Relaxed structures: In4Te2SeS

In In4Te2SeS, every In atom was replaced by Al, Ga, Hg or Pb. Each began in the structure of In4Te2SeS, and the atoms and the lattice relaxed within its symmetry.

In4Te2SeS (Cm), unstable to distortion according to a learned potential, relaxed in PBEsol (VASP):
{"group": "Cm", "cell": {"a": 11.488, "b": 6.822, "c": 8.101, "beta": 134.74}, "sites": [["In", "4b", 0.4953, 0.2359, 0.9949], ["In", "4b", 0.4978, 0.247, 0.5104], ["S", "2a", 0.3306, 0, 0.4959], ["Se", "2a", 0.1673, 0, 0.8556], ["Te", "2a", 0.197, 0.5, 0.5135], ["Te", "2a", 0.3189, 0.5, 0.1244]]}

Al4Te2SeS (Cm), unstable to distortion according to a learned potential, relaxed in PBEsol (VASP):
{"group": "Cm", "cell": {"a": 11.031, "b": 6.212, "c": 7.772, "beta": 134.3}, "sites": [["Al", "4b", 0.0005, 0.2546, 0.5163], ["Al", "4b", 0.486, 0.2286, 0.9821], ["S", "2a", 0.3463, 0, 0.51], ["Se", "2a", 0.1631, 0, 0.8451], ["Te", "2a", 0.1942, 0.5, 0.5108], ["Te", "2a", 0.3235, 0.5, 0.1373]]}

Ga4Te2SeS (Cm), unstable to distortion according to a learned potential, relaxed in PBEsol (VASP):
{"group": "Cm", "cell": {"a": 10.959, "b": 6.306, "c": 7.71, "beta": 134.12}, "sites": [["Ga", "4b", 0.0014, 0.2543, 0.5149], ["Ga", "4b", 0.4847, 0.2264, 0.9816], ["S", "2a", 0.3429, 0, 0.5069], ["Se", "2a", 0.1639, 0, 0.8496], ["Te", "2a", 0.1964, 0.5, 0.5134], ["Te", "2a", 0.3245, 0.5, 0.1373]]}

Hg4Te2SeS (Cm), relaxed in PBEsol (VASP):
{"group": "Cm", "cell": {"a": 12.468, "b": 7.134, "c": 6.985, "beta": 119.49}, "sites": [["Hg", "4b", 0.0988, 0.2462, 0.1008], ["Hg", "4b", 0.3991, 0.2407, 0.3947], ["S", "2a", 0.4002, 0, 0.1578], ["Se", "2a", 0.1084, 0, 0.3639], ["Te", "2a", 0.1298, 0.5, 0.8548], ["Te", "2a", 0.3658, 0.5, 0.6325]]}

Hg4Te2SeS (Cm), held on the lattice of In4Te2SeS, relaxed in PBEsol (VASP):
{"group": "Cm", "cell": {"a": 11.487, "b": 6.822, "c": 8.1, "beta": 134.74}, "sites": [["Hg", "4b", 0.0611, 0.2493, 0.5905], ["Hg", "4b", 0.4295, 0.2449, 0.8982], ["S", "2a", 0.3828, 0, 0.6435], ["Se", "2a", 0.13, 0, 0.8769], ["Te", "2a", 0.093, 0.5, 0.3728], ["Te", "2a", 0.413, 0.5, 0.1294]]}
